Relaxed structures: MoPI

Hydrostatic pressure was applied to MoPI. The atoms and the lattice relaxed at each pressure.

MoPI (P-6m2), at 1 GPa, relaxed in rev-vdW-DF2 (VASP):
{"group": "P-6m2", "cell": {"a": 3.381, "c": 12.315}, "sites": [["I", "2i", "2/3", "1/3", 0.3373], ["Mo", "1b", 0, 0, 0.5], ["Mo", "1e", "2/3", "1/3", 0], ["P", "2g", 0, 0, 0.1184]]}

MoPI (P-6m2), at 2 GPa, relaxed in rev-vdW-DF2 (VASP):
{"group": "P-6m2", "cell": {"a": 3.362, "c": 12.256}, "sites": [["I", "2i", "2/3", "1/3", 0.3364], ["Mo", "1b", 0, 0, 0.5], ["Mo", "1e", "2/3", "1/3", 0], ["P", "2g", 0, 0, 0.1198]]}

MoPI (P-6m2), at 4 GPa, relaxed in rev-vdW-DF2 (VASP):
{"group": "P-6m2", "cell": {"a": 3.33, "c": 12.168}, "sites": [["I", "2i", "2/3", "1/3", 0.3352], ["Mo", "1b", 0, 0, 0.5], ["Mo", "1e", "2/3", "1/3", 0], ["P", "2g", 0, 0, 0.122]]}
